Relaxed structures: Pt2ZnAg

In Pt2ZnAg, one Ag atom in 8 was replaced by Li, Mg or Cd. All runs used one cell of 32 atoms, in which the atoms and the lattice relaxed.

Li substituting for Ag in Pt2ZnAg (P4/mmm), 1 in 8, relaxed in PBEsol:
{"group": "I4/mmm", "cell": {"a": 7.887, "c": 15.2}, "sites": [["Ag", "2a", 0, 0, 0], ["Ag", "4c", 0, 0.5, 0], ["Ag", "4d", 0, 0.5, 0.25], ["Ag", "4e", 0, 0, 0.2508], ["Li", "2b", 0, 0, 0.5], ["Pt", "16n", 0, 0.2464, 0.378], ["Pt", "16n", 0, 0.2502, 0.1251], ["Zn", "8f", 0.25, 0.25, 0.25], ["Zn", "8h", 0.248, 0.248, 0.5]]}

Mg substituting for Ag in Pt2ZnAg (P4/mmm), 1 in 8, relaxed in PBEsol:
{"group": "I4/mmm", "cell": {"a": 7.929, "c": 15.154}, "sites": [["Ag", "2a", 0, 0, 0], ["Ag", "4c", 0, 0.5, 0], ["Ag", "4d", 0, 0.5, 0.25], ["Ag", "4e", 0, 0, 0.2514], ["Mg", "2b", 0, 0, 0.5], ["Pt", "16n", 0, 0.2485, 0.3775], ["Pt", "16n", 0, 0.2499, 0.1256], ["Zn", "8f", 0.25, 0.25, 0.25], ["Zn", "8h", 0.2467, 0.2467, 0]]}

Cd substituting for Ag in Pt2ZnAg (P4/mmm), 1 in 8, relaxed in PBEsol:
{"group": "I4/mmm", "cell": {"a": 7.932, "c": 15.236}, "sites": [["Ag", "2a", 0, 0, 0], ["Ag", "4c", 0, 0.5, 0], ["Ag", "4d", 0, 0.5, 0.25], ["Ag", "4e", 0, 0, 0.2508], ["Cd", "2b", 0, 0, 0.5], ["Pt", "16n", 0, 0.2497, 0.1255], ["Pt", "16n", 0, 0.2508, 0.3755], ["Zn", "8f", 0.25, 0.25, 0.25], ["Zn", "8h", 0.2454, 0.2454, 0]]}
